Relaxed structures: Sr2InAu3Sn4

In Sr2InAu3Sn4, a fraction x of the Sn atoms was replaced by Ge. Every composition used one cell of 20 atoms with 8 of these sites, and the atoms and the lattice relaxed.

Sr2InAu3Sn4 (P-4m2), relaxed in r2SCAN (our DFT code) (doubtful: the k-mesh, or the interpolation on it, may be too coarse):
{"group": "P-4m2", "cell": {"a": 4.617, "c": 12.086}, "sites": [["Au", "1a", 0, 0, 0], ["Au", "2g", 0, 0.5, 0.3632], ["In", "1b", 0.5, 0.5, 0], ["Sn", "1c", 0.5, 0.5, 0.5], ["Sn", "1d", 0, 0, 0.5], ["Sn", "2g", 0, 0.5, 0.1423], ["Sr", "2g", 0, 0.5, 0.7451]]}

Sr2InAu3Sn4 (P-4m2), relaxed in PBEsol (our DFT code) (doubtful: the k-mesh, or the interpolation on it, may be too coarse):
{"group": "P-4m2", "cell": {"a": 4.577, "c": 12.012}, "sites": [["Au", "1a", 0, 0, 0], ["Au", "2g", 0, 0.5, 0.3632], ["In", "1b", 0.5, 0.5, 0], ["Sn", "1c", 0.5, 0.5, 0.5], ["Sn", "1d", 0, 0, 0.5], ["Sn", "2g", 0, 0.5, 0.1426], ["Sr", "2g", 0, 0.5, 0.7459]]}

Sr2InAu3Sn4 (P-4m2), relaxed in optPBE-vdW (VASP) (doubtful: the k-mesh, or the interpolation on it, may be too coarse):
{"group": "P-4m2", "cell": {"a": 4.674, "c": 12.323}, "sites": [["Au", "1a", 0, 0, 0], ["Au", "2g", 0, 0.5, 0.3612], ["In", "1b", 0.5, 0.5, 0], ["Sn", "1c", 0.5, 0.5, 0.5], ["Sn", "1d", 0, 0, 0.5], ["Sn", "2g", 0, 0.5, 0.1421], ["Sr", "2g", 0, 0.5, 0.7452]]}

Sr2InAu3Sn4 (P-4m2), relaxed in HSE06 (our DFT code) (doubtful: the k-mesh, or the interpolation on it, may be too coarse):
{"group": "P-4m2", "cell": {"a": 4.608, "c": 12.143}, "sites": [["Au", "1a", 0, 0, 0], ["Au", "2g", 0, 0.5, 0.362], ["In", "1b", 0.5, 0.5, 0], ["Sn", "1c", 0.5, 0.5, 0.5], ["Sn", "1d", 0, 0, 0.5], ["Sn", "2g", 0, 0.5, 0.142], ["Sr", "2g", 0, 0.5, 0.7459]]}

Sr4In2Au6Sn7Ge (I-42m), unstable to distortion according to a learned potential, relaxed in PBEsol (our DFT code) (doubtful: the k-mesh, or the interpolation on it, may be too coarse):
{"group": "I-42m", "cell": {"a": 6.444, "c": 23.838}, "sites": [["Au", "4d", 0, 0.5, 0.25], ["Au", "8i", 0.2397, 0.2397, 0.9338], ["Ge", "2a", 0, 0, 0], ["In", "4e", 0, 0, 0.2501], ["Sn", "2b", 0, 0, 0.5], ["Sn", "4c", 0, 0.5, 0], ["Sn", "8i", 0.2498, 0.2498, 0.8225], ["Sr", "8i", 0.2498, 0.2498, 0.1212]]}

Sr4In2Au6Sn7Ge (I-42m), unstable to distortion according to a learned potential, relaxed in optPBE-vdW (VASP) (doubtful: the k-mesh, or the interpolation on it, may be too coarse):
{"group": "I-42m", "cell": {"a": 6.589, "c": 24.426}, "sites": [["Au", "4d", 0, 0.5, 0.25], ["Au", "8i", 0.2388, 0.2388, 0.933], ["Ge", "2a", 0, 0, 0], ["In", "4e", 0, 0, 0.2497], ["Sn", "2b", 0, 0, 0.5], ["Sn", "4c", 0, 0.5, 0], ["Sn", "8i", 0.2495, 0.2495, 0.3222], ["Sr", "8i", 0.2495, 0.2495, 0.1208]]}

Sr4In2Au6Sn7Ge (I-42m), unstable to distortion according to a learned potential, relaxed in HSE06 (our DFT code) (doubtful: the k-mesh, or the interpolation on it, may be too coarse):
{"group": "I-42m", "cell": {"a": 6.482, "c": 24.133}, "sites": [["Au", "4d", 0, 0.5, 0.25], ["Au", "8i", 0.2405, 0.2405, 0.9331], ["Ge", "2a", 0, 0, 0], ["In", "4e", 0, 0, 0.2504], ["Sn", "2b", 0, 0, 0.5], ["Sn", "4c", 0, 0.5, 0], ["Sn", "8i", 0.2492, 0.2492, 0.8221], ["Sr", "8i", 0.25, 0.25, 0.6212]]}

Sr4In2Au6Sn3Ge5 (Fmm2), relaxed in optPBE-vdW (VASP) (doubtful: the k-mesh, or the interpolation on it, may be too coarse):
{"group": "Fmm2", "cell": {"a": 9.046, "b": 9.156, "c": 23.734}, "sites": [["Au", "4a", 0, 0, 0.0712], ["Au", "4a", 0, 0, 0.5674], ["Au", "8b", 0.25, 0.25, 0.4283], ["Au", "8d", 0.2417, 0, 0.2547], ["Ge", "4a", 0, 0, 0.1781], ["Ge", "8b", 0.25, 0.25, 0.3214], ["Ge", "8c", 0, 0.2496, 0.9997], ["In", "8c", 0, 0.2377, 0.2517], ["Sn", "4a", 0, 0, 0.6816], ["Sn", "8d", 0.247, 0, 0.9981], ["Sr", "4a", 0, 0, 0.376], ["Sr", "4a", 0, 0, 0.8723], ["Sr", "8b", 0.25, 0.25, 0.1229]]}

Sr4In2Au6SnGe7 (I-42m), relaxed in PBEsol (our DFT code) (doubtful: the k-mesh, or the interpolation on it, may be too coarse):
{"group": "I-42m", "cell": {"a": 6.237, "c": 22.656}, "sites": [["Au", "4e", 0, 0, 0.2494], ["Au", "8i", 0.2406, 0.2406, 0.5679], ["Ge", "2b", 0, 0, 0.5], ["Ge", "4c", 0, 0.5, 0], ["Ge", "8i", 0.249, 0.249, 0.6784], ["In", "4d", 0, 0.5, 0.25], ["Sn", "2a", 0, 0, 0], ["Sr", "8i", 0.2498, 0.2498, 0.8756]]}

Sr4In2Au6SnGe7 (I-42m), relaxed in optPBE-vdW (VASP) (doubtful: the k-mesh, or the interpolation on it, may be too coarse):
{"group": "I-42m", "cell": {"a": 6.375, "c": 23.218}, "sites": [["Au", "4e", 0, 0, 0.2493], ["Au", "8i", 0.2403, 0.2403, 0.5688], ["Ge", "2b", 0, 0, 0.5], ["Ge", "4c", 0, 0.5, 0], ["Ge", "8i", 0.2491, 0.2491, 0.6786], ["In", "4d", 0, 0.5, 0.25], ["Sn", "2a", 0, 0, 0], ["Sr", "8i", 0.2497, 0.2497, 0.8756]]}

Sr4In2Au6SnGe7 (I-42m), relaxed in HSE06 (our DFT code) (doubtful: the k-mesh, or the interpolation on it, may be too coarse):
{"group": "I-42m", "cell": {"a": 6.262, "c": 23.006}, "sites": [["Au", "4e", 0, 0, 0.2492], ["Au", "8i", 0.2411, 0.2411, 0.5688], ["Ge", "2b", 0, 0, 0.5], ["Ge", "4c", 0, 0.5, 0], ["Ge", "8i", 0.2487, 0.2487, 0.6788], ["In", "4d", 0, 0.5, 0.25], ["Sn", "2a", 0, 0, 0], ["Sr", "8i", 0.2496, 0.2496, 0.8753]]}

Sr2InAu3Ge4 (P-4m2), relaxed in r2SCAN (our DFT code):
{"group": "P-4m2", "cell": {"a": 4.459, "c": 11.134}, "sites": [["Au", "1a", 0, 0, 0], ["Au", "2g", 0, 0.5, 0.3729], ["Ge", "1c", 0.5, 0.5, 0.5], ["Ge", "1d", 0, 0, 0.5], ["Ge", "2g", 0, 0.5, 0.1454], ["In", "1b", 0.5, 0.5, 0], ["Sr", "2g", 0, 0.5, 0.7409]]}

Sr2InAu3Ge4 (P-4m2), relaxed in PBEsol (our DFT code):
{"group": "P-4m2", "cell": {"a": 4.426, "c": 11.06}, "sites": [["Au", "1a", 0, 0, 0], ["Au", "2g", 0, 0.5, 0.3725], ["Ge", "1c", 0.5, 0.5, 0.5], ["Ge", "1d", 0, 0, 0.5], ["Ge", "2g", 0, 0.5, 0.1455], ["In", "1b", 0.5, 0.5, 0], ["Sr", "2g", 0, 0.5, 0.7417]]}

Sr2InAu3Ge4 (P-4m2), relaxed in optPBE-vdW (VASP):
{"group": "P-4m2", "cell": {"a": 4.524, "c": 11.338}, "sites": [["Au", "1a", 0, 0, 0], ["Au", "2g", 0, 0.5, 0.3708], ["Ge", "1c", 0.5, 0.5, 0.5], ["Ge", "1d", 0, 0, 0.5], ["Ge", "2g", 0, 0.5, 0.1453], ["In", "1b", 0.5, 0.5, 0], ["Sr", "2g", 0, 0.5, 0.742]]}

Sr2InAu3Ge4 (P-4m2), relaxed in HSE06 (our DFT code):
{"group": "P-4m2", "cell": {"a": 4.434, "c": 11.269}, "sites": [["Au", "1a", 0, 0, 0], ["Au", "2g", 0, 0.5, 0.3702], ["Ge", "1c", 0.5, 0.5, 0.5], ["Ge", "1d", 0, 0, 0.5], ["Ge", "2g", 0, 0.5, 0.145], ["In", "1b", 0.5, 0.5, 0], ["Sr", "2g", 0, 0.5, 0.7427]]}
